Computed properties of RhCo3Ni2Al6 (C2/m)

The starting structure is that of CoAl (Pm-3m), with 1/3 of the Co replaced by Ni and 1/6 of the Co replaced by Rh in one ordered arrangement.

How was it computed?
The geometry is from PBEsol (our DFT code, 420 eV cutoff) under symmetry constraints. Single-point runs followed with MGGAC (VASP). Values from the machine-learned potential SevenNet-0 and r2SCAN (our DFT code) follow a separate relaxation.

Computing times, on virtual CPUs of a shared AMD EPYC server
Method | k-points | One run
PBEsol (our DFT code) | 7×7×5 | 95 s on 1 CPU
MGGAC (VASP) | 7×7×5 | not given
r2SCAN (our DFT code) | 7×7×5 | 86 s on 1 CPU
HSE06 (our DFT code) | 7×7×5 | 66 s on 12 CPUs
SevenNet-0 | n/a | under 1 s on 1 CPU
PBEsol+DMFT (w2dynamics) | 8×8×6 | not given
One run is the wall time to compute the 12-atom cell from scratch, at fixed geometry with those k-points, plus any analysis of its bands, orbitals and charges, which differs between methods. DMFT's k-points and times are for primitive cells, which can have fewer atoms, and one run covers its bands and all the iterations of its loop.

MGGAC is a meta-GGA whose exchange comes from a model hole and depends on the kinetic energy density alone. The density of states is a broadened average over interpolated bands, and can be 20% or more from the value at the Fermi level itself. The spins were started parallel, and another order may lie lower.

Where are the atoms?
data_RhCo3Ni2Al6
_symmetry_space_group_name_H-M 'C2/m'
_symmetry_Int_Tables_number 12
_cell_length_a 8.146
_cell_length_b 5.702
_cell_length_c 6.417
_cell_angle_alpha 90
_cell_angle_beta 108.12
_cell_angle_gamma 90
loop_
_atom_site_label
_atom_site_fract_x
_atom_site_fract_y
_atom_site_fract_z
Al1 0.4164 0.2456 0.1619
Al2 0.25 0.25 0.5
Co1 0.1662 0 0.1657
Co2 0 0.5 0.5
Ni1 0.6701 0 0.1673
Rh1 0 0 0.5

What does the calculation predict?
Property | Method and value
Formation energy (eV/atom) | PBEsol gives −0.685, SevenNet-0 gives −0.714
Bulk modulus (GPa) | PBEsol gives 184, SevenNet-0 gives 171
Density of states within 0.4 eV of E_F (states/eV per atom) | PBEsol gives 0.52, MGGAC gives 0.30, r2SCAN gives 0.32
Shear modulus (GPa) | PBEsol gives 74, SevenNet-0 gives 49

What is known of its stability?
At 0 K, PBEsol finds no imaginary vibration at the zone centre.